Relaxed structures: InBSb2

A uniaxial stress strained InBSb2 along [100]. Positive strain is tensile. Indices refer to the conventional cell of the ordered crystal (P-4m2). The atoms and the rest of the lattice relaxed, so that the only stress is the imposed one.

InBSb2 (P-4m2), relaxed in r2SCAN+D4 (our DFT code):
{"group": "P-4m2", "cell": {"a": 4.089, "c": 12.223}, "sites": [["B", "2g", 0, 0.5, 0.0992], ["In", "2g", 0, 0.5, 0.6489], ["Sb", "1b", 0.5, 0.5, 0], ["Sb", "1c", 0.5, 0.5, 0.5], ["Sb", "2e", 0, 0, 0.1993]]}

InBSb2 (P-4m2), relaxed in TM (VASP):
{"group": "P-4m2", "cell": {"a": 4.06, "c": 12.169}, "sites": [["B", "2g", 0, 0.5, 0.0972], ["In", "2g", 0, 0.5, 0.6506], ["Sb", "1b", 0.5, 0.5, 0], ["Sb", "1c", 0.5, 0.5, 0.5], ["Sb", "2e", 0, 0, 0.1958]]}

InBSb2 (P-4m2), relaxed in HSE12s (our DFT code):
{"group": "P-4m2", "cell": {"a": 4.084, "c": 12.215}, "sites": [["B", "2g", 0, 0.5, 0.0993], ["In", "2g", 0, 0.5, 0.6488], ["Sb", "1b", 0.5, 0.5, 0], ["Sb", "1c", 0.5, 0.5, 0.5], ["Sb", "2e", 0, 0, 0.1994]]}

InBSb2 (P-4m2), relaxed in vdW-DF-cx (SIESTA):
{"group": "P-4m2", "cell": {"a": 4.11, "c": 12.346}, "sites": [["B", "2g", 0, 0.5, 0.0992], ["In", "2g", 0, 0.5, 0.6493], ["Sb", "1b", 0.5, 0.5, 0], ["Sb", "1c", 0.5, 0.5, 0.5], ["Sb", "2e", 0, 0, 0.1986]]}

InBSb2 (P-4m2), -2% uniaxial strain along [100], relaxed in r2SCAN (our DFT code):
{"group": "Pmm2", "cell": {"a": 4.022, "b": 4.125, "c": 12.338}, "sites": [["B", "1b", 0, 0.5, 0.0998], ["B", "1c", 0.5, 0, 0.9012], ["In", "1b", 0, 0.5, 0.6502], ["In", "1c", 0.5, 0, 0.3523], ["Sb", "1a", 0, 0, 0.1983], ["Sb", "1a", 0, 0, 0.7998], ["Sb", "1d", 0.5, 0.5, 0.4988], ["Sb", "1d", 0.5, 0.5, 0.9996]]}

InBSb2 (P-4m2), -2% uniaxial strain along [100], relaxed in PBEsol (our DFT code):
{"group": "Pmm2", "cell": {"a": 3.992, "b": 4.112, "c": 12.257}, "sites": [["B", "1b", 0, 0.5, 0.0994], ["B", "1c", 0.5, 0, 0.9025], ["In", "1b", 0, 0.5, 0.6516], ["In", "1c", 0.5, 0, 0.3516], ["Sb", "1a", 0, 0, 0.1953], ["Sb", "1a", 0, 0, 0.8018], ["Sb", "1d", 0.5, 0.5, 0.4983], ["Sb", "1d", 0.5, 0.5, 0.9994]]}

InBSb2 (P-4m2), -2% uniaxial strain along [100], relaxed in r2SCAN+D4 (our DFT code):
{"group": "Pmm2", "cell": {"a": 4.007, "b": 4.111, "c": 12.3}, "sites": [["B", "1b", 0, 0.5, 0.0998], ["B", "1c", 0.5, 0, 0.9013], ["In", "1b", 0, 0.5, 0.6503], ["In", "1c", 0.5, 0, 0.3523], ["Sb", "1a", 0, 0, 0.198], ["Sb", "1a", 0, 0, 0.7999], ["Sb", "1d", 0.5, 0.5, 0.4988], ["Sb", "1d", 0.5, 0.5, 0.9996]]}

InBSb2 (P-4m2), -2% uniaxial strain along [100], relaxed in TM (VASP):
{"group": "Pmm2", "cell": {"a": 3.978, "b": 4.104, "c": 12.226}, "sites": [["B", "1b", 0, 0.5, 0.0986], ["B", "1c", 0.5, 0, 0.9039], ["In", "1b", 0, 0.5, 0.6523], ["In", "1c", 0.5, 0, 0.351], ["Sb", "1a", 0, 0, 0.1937], ["Sb", "1a", 0, 0, 0.803], ["Sb", "1d", 0.5, 0.5, 0.4982], ["Sb", "1d", 0.5, 0.5, 0.9993]]}

InBSb2 (P-4m2), -2% uniaxial strain along [100], relaxed in vdW-DF-cx (SIESTA):
{"group": "Pmm2", "cell": {"a": 4.028, "b": 4.138, "c": 12.426}, "sites": [["B", "1b", 0, 0.5, 0.1], ["B", "1c", 0.5, 0, 0.9015], ["In", "1b", 0, 0.5, 0.6509], ["In", "1c", 0.5, 0, 0.3519], ["Sb", "1a", 0, 0, 0.1971], ["Sb", "1a", 0, 0, 0.8005], ["Sb", "1d", 0.5, 0.5, 0.4986], ["Sb", "1d", 0.5, 0.5, 0.9994]]}

InBSb2 (P-4m2), -1% uniaxial strain along [100], relaxed in r2SCAN (our DFT code):
{"group": "Pmm2", "cell": {"a": 4.064, "b": 4.113, "c": 12.303}, "sites": [["B", "1b", 0, 0.5, 0.0996], ["B", "1c", 0.5, 0, 0.9009], ["In", "1b", 0, 0.5, 0.6494], ["In", "1c", 0.5, 0, 0.3518], ["Sb", "1a", 0, 0, 0.199], ["Sb", "1a", 0, 0, 0.8001], ["Sb", "1d", 0.5, 0.5, 0.4994], ["Sb", "1d", 0.5, 0.5, 0.9998]]}

InBSb2 (P-4m2), -1% uniaxial strain along [100], relaxed in PBEsol (our DFT code):
{"group": "Pmm2", "cell": {"a": 4.032, "b": 4.094, "c": 12.224}, "sites": [["B", "1b", 0, 0.5, 0.0989], ["B", "1c", 0.5, 0, 0.9021], ["In", "1b", 0, 0.5, 0.6507], ["In", "1c", 0.5, 0, 0.351], ["Sb", "1a", 0, 0, 0.1963], ["Sb", "1a", 0, 0, 0.8021], ["Sb", "1d", 0.5, 0.5, 0.4991], ["Sb", "1d", 0.5, 0.5, 0.9997]]}

InBSb2 (P-4m2), -1% uniaxial strain along [100], relaxed in r2SCAN+D4 (our DFT code):
{"group": "Pmm2", "cell": {"a": 4.048, "b": 4.099, "c": 12.263}, "sites": [["B", "1b", 0, 0.5, 0.0995], ["B", "1c", 0.5, 0, 0.901], ["In", "1b", 0, 0.5, 0.6496], ["In", "1c", 0.5, 0, 0.3517], ["Sb", "1a", 0, 0, 0.1988], ["Sb", "1a", 0, 0, 0.8002], ["Sb", "1d", 0.5, 0.5, 0.4994], ["Sb", "1d", 0.5, 0.5, 0.9998]]}

InBSb2 (P-4m2), -1% uniaxial strain along [100], relaxed in TM (VASP):
{"group": "Pmm2", "cell": {"a": 4.018, "b": 4.083, "c": 12.196}, "sites": [["B", "1b", 0, 0.5, 0.0978], ["B", "1c", 0.5, 0, 0.9034], ["In", "1b", 0, 0.5, 0.6518], ["In", "1c", 0.5, 0, 0.3501], ["Sb", "1a", 0, 0, 0.1947], ["Sb", "1a", 0, 0, 0.8036], ["Sb", "1d", 0.5, 0.5, 0.4991], ["Sb", "1d", 0.5, 0.5, 0.9996]]}

InBSb2 (P-4m2), -1% uniaxial strain along [100], relaxed in HSE06 (our DFT code):
{"group": "Pmm2", "cell": {"a": 4.045, "b": 4.092, "c": 12.269}, "sites": [["B", "1b", 0, 0.5, 0.0995], ["B", "1c", 0.5, 0, 0.9009], ["In", "1b", 0, 0.5, 0.6495], ["In", "1c", 0.5, 0, 0.3516], ["Sb", "1a", 0, 0, 0.1988], ["Sb", "1a", 0, 0, 0.8003], ["Sb", "1d", 0.5, 0.5, 0.4995], ["Sb", "1d", 0.5, 0.5, 0.9999]]}

InBSb2 (P-4m2), -1% uniaxial strain along [100], relaxed in HSE12s (our DFT code):
{"group": "Pmm2", "cell": {"a": 4.043, "b": 4.09, "c": 12.253}, "sites": [["B", "1b", 0, 0.5, 0.0995], ["B", "1c", 0.5, 0, 0.9009], ["In", "1b", 0, 0.5, 0.6494], ["In", "1c", 0.5, 0, 0.3517], ["Sb", "1a", 0, 0, 0.1989], ["Sb", "1a", 0, 0, 0.8002], ["Sb", "1d", 0.5, 0.5, 0.4995], ["Sb", "1d", 0.5, 0.5, 0.9999]]}

InBSb2 (P-4m2), -1% uniaxial strain along [100], relaxed in vdW-DF-cx (SIESTA):
{"group": "Pmm2", "cell": {"a": 4.069, "b": 4.123, "c": 12.386}, "sites": [["B", "1b", 0, 0.5, 0.0996], ["B", "1c", 0.5, 0, 0.9011], ["In", "1b", 0, 0.5, 0.6501], ["In", "1c", 0.5, 0, 0.3514], ["Sb", "1a", 0, 0, 0.198], ["Sb", "1a", 0, 0, 0.8009], ["Sb", "1d", 0.5, 0.5, 0.4993], ["Sb", "1d", 0.5, 0.5, 0.9997]]}

InBSb2 (P-4m2), +1% uniaxial strain along [100], relaxed in r2SCAN (our DFT code):
{"group": "Pmm2", "cell": {"a": 4.096, "b": 4.146, "c": 12.223}, "sites": [["B", "1b", 0, 0.5, 0.0994], ["B", "1c", 0.5, 0, 0.9011], ["In", "1b", 0, 0.5, 0.6494], ["In", "1c", 0.5, 0, 0.3518], ["Sb", "1a", 0, 0, 0.199], ["Sb", "1a", 0, 0, 0.8], ["Sb", "1d", 0.5, 0.5, 0.4994], ["Sb", "1d", 0.5, 0.5, 0.9998]]}

InBSb2 (P-4m2), +1% uniaxial strain along [100], relaxed in PBEsol (our DFT code):
{"group": "Pmm2", "cell": {"a": 4.052, "b": 4.114, "c": 12.168}, "sites": [["B", "1b", 0, 0.5, 0.0988], ["B", "1c", 0.5, 0, 0.9022], ["In", "1b", 0, 0.5, 0.6507], ["In", "1c", 0.5, 0, 0.3509], ["Sb", "1a", 0, 0, 0.1962], ["Sb", "1a", 0, 0, 0.8022], ["Sb", "1d", 0.5, 0.5, 0.4991], ["Sb", "1d", 0.5, 0.5, 0.9997]]}

InBSb2 (P-4m2), +1% uniaxial strain along [100], relaxed in r2SCAN+D4 (our DFT code):
{"group": "Pmm2", "cell": {"a": 4.08, "b": 4.13, "c": 12.183}, "sites": [["B", "1b", 0, 0.5, 0.0993], ["B", "1c", 0.5, 0, 0.9012], ["In", "1b", 0, 0.5, 0.6496], ["In", "1c", 0.5, 0, 0.3516], ["Sb", "1a", 0, 0, 0.1988], ["Sb", "1a", 0, 0, 0.8003], ["Sb", "1d", 0.5, 0.5, 0.4994], ["Sb", "1d", 0.5, 0.5, 0.9998]]}

InBSb2 (P-4m2), +1% uniaxial strain along [100], relaxed in TM (VASP):
{"group": "Pmm2", "cell": {"a": 4.041, "b": 4.099, "c": 12.137}, "sites": [["B", "1b", 0, 0.5, 0.0975], ["B", "1c", 0.5, 0, 0.9035], ["In", "1b", 0, 0.5, 0.6518], ["In", "1c", 0.5, 0, 0.35], ["Sb", "1a", 0, 0, 0.1946], ["Sb", "1a", 0, 0, 0.8038], ["Sb", "1d", 0.5, 0.5, 0.4992], ["Sb", "1d", 0.5, 0.5, 0.9996]]}

InBSb2 (P-4m2), +1% uniaxial strain along [100], relaxed in HSE06 (our DFT code):
{"group": "Pmm2", "cell": {"a": 4.081, "b": 4.127, "c": 12.188}, "sites": [["B", "1b", 0, 0.5, 0.0994], ["B", "1c", 0.5, 0, 0.901], ["In", "1b", 0, 0.5, 0.6494], ["In", "1c", 0.5, 0, 0.3516], ["Sb", "1a", 0, 0, 0.1989], ["Sb", "1a", 0, 0, 0.8003], ["Sb", "1d", 0.5, 0.5, 0.4995], ["Sb", "1d", 0.5, 0.5, 0.9999]]}

InBSb2 (P-4m2), +1% uniaxial strain along [100], relaxed in HSE12s (our DFT code):
{"group": "Pmm2", "cell": {"a": 4.078, "b": 4.124, "c": 12.175}, "sites": [["B", "1b", 0, 0.5, 0.0994], ["B", "1c", 0.5, 0, 0.901], ["In", "1b", 0, 0.5, 0.6494], ["In", "1c", 0.5, 0, 0.3517], ["Sb", "1a", 0, 0, 0.199], ["Sb", "1a", 0, 0, 0.8002], ["Sb", "1d", 0.5, 0.5, 0.4995], ["Sb", "1d", 0.5, 0.5, 0.9999]]}

InBSb2 (P-4m2), +1% uniaxial strain along [100], relaxed in vdW-DF-cx (SIESTA):
{"group": "Pmm2", "cell": {"a": 4.097, "b": 4.151, "c": 12.308}, "sites": [["B", "1b", 0, 0.5, 0.0995], ["B", "1c", 0.5, 0, 0.9012], ["In", "1b", 0, 0.5, 0.6501], ["In", "1c", 0.5, 0, 0.3513], ["Sb", "1a", 0, 0, 0.1979], ["Sb", "1a", 0, 0, 0.8009], ["Sb", "1d", 0.5, 0.5, 0.4993], ["Sb", "1d", 0.5, 0.5, 0.9997]]}

InBSb2 (P-4m2), +2% uniaxial strain along [100], relaxed in r2SCAN (our DFT code):
{"group": "Pmm2", "cell": {"a": 4.086, "b": 4.187, "c": 12.186}, "sites": [["B", "1b", 0, 0.5, 0.0996], ["B", "1c", 0.5, 0, 0.9014], ["In", "1b", 0, 0.5, 0.6501], ["In", "1c", 0.5, 0, 0.3524], ["Sb", "1a", 0, 0, 0.1983], ["Sb", "1a", 0, 0, 0.7997], ["Sb", "1d", 0.5, 0.5, 0.4988], ["Sb", "1d", 0.5, 0.5, 0.9997]]}

InBSb2 (P-4m2), +2% uniaxial strain along [100], relaxed in PBEsol (our DFT code):
{"group": "Pmm2", "cell": {"a": 4.035, "b": 4.155, "c": 12.134}, "sites": [["B", "1b", 0, 0.5, 0.0992], ["B", "1c", 0.5, 0, 0.9028], ["In", "1b", 0, 0.5, 0.6517], ["In", "1c", 0.5, 0, 0.3515], ["Sb", "1a", 0, 0, 0.1951], ["Sb", "1a", 0, 0, 0.8019], ["Sb", "1d", 0.5, 0.5, 0.4983], ["Sb", "1d", 0.5, 0.5, 0.9995]]}

InBSb2 (P-4m2), +2% uniaxial strain along [100], relaxed in r2SCAN+D4 (our DFT code):
{"group": "Pmm2", "cell": {"a": 4.069, "b": 4.171, "c": 12.145}, "sites": [["B", "1b", 0, 0.5, 0.0995], ["B", "1c", 0.5, 0, 0.9016], ["In", "1b", 0, 0.5, 0.6503], ["In", "1c", 0.5, 0, 0.3522], ["Sb", "1a", 0, 0, 0.198], ["Sb", "1a", 0, 0, 0.7999], ["Sb", "1d", 0.5, 0.5, 0.4988], ["Sb", "1d", 0.5, 0.5, 0.9997]]}

InBSb2 (P-4m2), +2% uniaxial strain along [100], relaxed in TM (VASP):
{"group": "Pmm2", "cell": {"a": 4.021, "b": 4.14, "c": 12.104}, "sites": [["B", "1b", 0, 0.5, 0.0982], ["B", "1c", 0.5, 0, 0.9044], ["In", "1b", 0, 0.5, 0.6524], ["In", "1c", 0.5, 0, 0.3504], ["Sb", "1a", 0, 0, 0.1934], ["Sb", "1a", 0, 0, 0.8035], ["Sb", "1d", 0.5, 0.5, 0.4982], ["Sb", "1d", 0.5, 0.5, 0.9994]]}

InBSb2 (P-4m2), +2% uniaxial strain along [100], relaxed in vdW-DF-cx (SIESTA):
{"group": "Pmm2", "cell": {"a": 4.084, "b": 4.192, "c": 12.27}, "sites": [["B", "1b", 0, 0.5, 0.0997], ["B", "1c", 0.5, 0, 0.9017], ["In", "1b", 0, 0.5, 0.6509], ["In", "1c", 0.5, 0, 0.3519], ["Sb", "1a", 0, 0, 0.1971], ["Sb", "1a", 0, 0, 0.8005], ["Sb", "1d", 0.5, 0.5, 0.4986], ["Sb", "1d", 0.5, 0.5, 0.9995]]}

InBSb2 (P-4m2), +2% uniaxial strain along [100], other dimensions held, relaxed in r2SCAN (our DFT code):
{"group": "Pmm2", "cell": {"a": 4.105, "b": 4.187, "c": 12.263}, "sites": [["B", "1b", 0, 0.5, 0.0996], ["B", "1c", 0.5, 0, 0.9011], ["In", "1b", 0, 0.5, 0.6497], ["In", "1c", 0.5, 0, 0.3523], ["Sb", "1a", 0, 0, 0.1989], ["Sb", "1a", 0, 0, 0.7996], ["Sb", "1d", 0.5, 0.5, 0.4991], ["Sb", "1d", 0.5, 0.5, 0.9998]]}

InBSb2 (P-4m2), +2% uniaxial strain along [100], other dimensions held, relaxed in PBEsol (our DFT code):
{"group": "Pmm2", "cell": {"a": 4.073, "b": 4.155, "c": 12.195}, "sites": [["B", "1b", 0, 0.5, 0.0989], ["B", "1c", 0.5, 0, 0.9024], ["In", "1b", 0, 0.5, 0.651], ["In", "1c", 0.5, 0, 0.3512], ["Sb", "1a", 0, 0, 0.1961], ["Sb", "1a", 0, 0, 0.8019], ["Sb", "1d", 0.5, 0.5, 0.4989], ["Sb", "1d", 0.5, 0.5, 0.9997]]}

InBSb2 (P-4m2), +2% uniaxial strain along [100], other dimensions held, relaxed in r2SCAN+D4 (our DFT code):
{"group": "Pmm2", "cell": {"a": 4.089, "b": 4.171, "c": 12.224}, "sites": [["B", "1b", 0, 0.5, 0.0995], ["B", "1c", 0.5, 0, 0.9013], ["In", "1b", 0, 0.5, 0.6499], ["In", "1c", 0.5, 0, 0.3521], ["Sb", "1a", 0, 0, 0.1986], ["Sb", "1a", 0, 0, 0.7998], ["Sb", "1d", 0.5, 0.5, 0.4991], ["Sb", "1d", 0.5, 0.5, 0.9997]]}

InBSb2 (P-4m2), +2% uniaxial strain along [100], other dimensions held, relaxed in TM (VASP):
{"group": "Pmm2", "cell": {"a": 4.059, "b": 4.14, "c": 12.163}, "sites": [["B", "1b", 0, 0.5, 0.0977], ["B", "1c", 0.5, 0, 0.9037], ["In", "1b", 0, 0.5, 0.6519], ["In", "1c", 0.5, 0, 0.3504], ["Sb", "1a", 0, 0, 0.1945], ["Sb", "1a", 0, 0, 0.8034], ["Sb", "1d", 0.5, 0.5, 0.4989], ["Sb", "1d", 0.5, 0.5, 0.9995]]}

InBSb2 (P-4m2), +2% uniaxial strain along [100], other dimensions held, relaxed in HSE06 (our DFT code):
{"group": "Pmm2", "cell": {"a": 4.086, "b": 4.168, "c": 12.231}, "sites": [["B", "1b", 0, 0.5, 0.0995], ["B", "1c", 0.5, 0, 0.901], ["In", "1b", 0, 0.5, 0.6498], ["In", "1c", 0.5, 0, 0.3521], ["Sb", "1a", 0, 0, 0.1988], ["Sb", "1a", 0, 0, 0.7998], ["Sb", "1d", 0.5, 0.5, 0.4992], ["Sb", "1d", 0.5, 0.5, 0.9998]]}

InBSb2 (P-4m2), +2% uniaxial strain along [100], other dimensions held, relaxed in HSE12s (our DFT code):
{"group": "Pmm2", "cell": {"a": 4.084, "b": 4.165, "c": 12.218}, "sites": [["B", "1b", 0, 0.5, 0.0995], ["B", "1c", 0.5, 0, 0.901], ["In", "1b", 0, 0.5, 0.6497], ["In", "1c", 0.5, 0, 0.3522], ["Sb", "1a", 0, 0, 0.1989], ["Sb", "1a", 0, 0, 0.7997], ["Sb", "1d", 0.5, 0.5, 0.4991], ["Sb", "1d", 0.5, 0.5, 0.9998]]}

InBSb2 (P-4m2), +2% uniaxial strain along [100], other dimensions held, relaxed in vdW-DF-cx (SIESTA):
{"group": "Pmm2", "cell": {"a": 4.11, "b": 4.192, "c": 12.347}, "sites": [["B", "1b", 0, 0.5, 0.0996], ["B", "1c", 0.5, 0, 0.9013], ["In", "1b", 0, 0.5, 0.6504], ["In", "1c", 0.5, 0, 0.3518], ["Sb", "1a", 0, 0, 0.1978], ["Sb", "1a", 0, 0, 0.8005], ["Sb", "1d", 0.5, 0.5, 0.499], ["Sb", "1d", 0.5, 0.5, 0.9996]]}
